Relaxed structures: In2TeSe

In In2TeSe, every In atom was replaced by Al or Ga. Each began in the structure of In2TeSe, and the atoms and the lattice relaxed within its symmetry.

In2TeSe (P-6m2), relaxed in LDA (SIESTA):
{"group": "P-6m2", "cell": {"a": 4.146, "c": 33.651}, "sites": [["In", "2g", 0, 0, 0.0406], ["In", "2g", 0, 0, 0.459], ["In", "2i", "2/3", "1/3", 0.2091], ["In", "2i", "2/3", "1/3", 0.2907], ["Se", "2g", 0, 0, 0.1733], ["Se", "2i", "2/3", "1/3", 0.4232], ["Te", "2g", 0, 0, 0.3341], ["Te", "2i", "2/3", "1/3", 0.084]]}

Al2TeSe (P-6m2), relaxed in r2SCAN+D3(BJ) (VASP):
{"group": "P-6m2", "cell": {"a": 3.911, "c": 33.834}, "sites": [["Al", "2g", 0, 0, 0.0378], ["Al", "2g", 0, 0, 0.4621], ["Al", "2i", "2/3", "1/3", 0.2123], ["Al", "2i", "2/3", "1/3", 0.2879], ["Se", "2g", 0, 0, 0.181], ["Se", "2i", "2/3", "1/3", 0.4308], ["Te", "2g", 0, 0, 0.3276], ["Te", "2i", "2/3", "1/3", 0.0775]]}

Al2TeSe (P-6m2), relaxed in rev-vdW-DF2 (VASP):
{"group": "P-6m2", "cell": {"a": 3.933, "c": 33.719}, "sites": [["Al", "2g", 0, 0, 0.0381], ["Al", "2g", 0, 0, 0.4618], ["Al", "2i", "2/3", "1/3", 0.212], ["Al", "2i", "2/3", "1/3", 0.2882], ["Se", "2g", 0, 0, 0.1796], ["Se", "2i", "2/3", "1/3", 0.4295], ["Te", "2g", 0, 0, 0.3288], ["Te", "2i", "2/3", "1/3", 0.0786]]}

Al2TeSe (P-6m2), relaxed in LDA (SIESTA):
{"group": "P-6m2", "cell": {"a": 3.887, "c": 33.236}, "sites": [["Al", "2g", 0, 0, 0.0383], ["Al", "2g", 0, 0, 0.4616], ["Al", "2i", "2/3", "1/3", 0.2119], ["Al", "2i", "2/3", "1/3", 0.2885], ["Se", "2g", 0, 0, 0.1788], ["Se", "2i", "2/3", "1/3", 0.4286], ["Te", "2g", 0, 0, 0.3295], ["Te", "2i", "2/3", "1/3", 0.0793]]}

Ga2TeSe (P-6m2), relaxed in r2SCAN+D3(BJ) (VASP) (doubtful):
{"group": "P-6m2", "cell": {"a": 3.918, "c": 33.044}, "sites": [["Ga", "2g", 0, 0, 0.0366], ["Ga", "2g", 0, 0, 0.4632], ["Ga", "2i", "2/3", "1/3", 0.2133], ["Ga", "2i", "2/3", "1/3", 0.2868], ["Se", "2g", 0, 0, 0.1805], ["Se", "2i", "2/3", "1/3", 0.4304], ["Te", "2g", 0, 0, 0.3268], ["Te", "2i", "2/3", "1/3", 0.0767]]}

Ga2TeSe (P-6m2), relaxed in rev-vdW-DF2 (VASP):
{"group": "P-6m2", "cell": {"a": 3.957, "c": 32.915}, "sites": [["Ga", "2g", 0, 0, 0.0371], ["Ga", "2g", 0, 0, 0.4626], ["Ga", "2i", "2/3", "1/3", 0.2124], ["Ga", "2i", "2/3", "1/3", 0.2869], ["Se", "2g", 0, 0, 0.1788], ["Se", "2i", "2/3", "1/3", 0.429], ["Te", "2g", 0, 0, 0.3277], ["Te", "2i", "2/3", "1/3", 0.0779]]}

Ga2TeSe (P-6m2), relaxed in LDA (SIESTA):
{"group": "P-6m2", "cell": {"a": 3.908, "c": 32.18}, "sites": [["Ga", "2g", 0, 0, 0.0373], ["Ga", "2g", 0, 0, 0.4624], ["Ga", "2i", "2/3", "1/3", 0.2127], ["Ga", "2i", "2/3", "1/3", 0.2876], ["Se", "2g", 0, 0, 0.1783], ["Se", "2i", "2/3", "1/3", 0.4281], ["Te", "2g", 0, 0, 0.3291], ["Te", "2i", "2/3", "1/3", 0.0789]]}
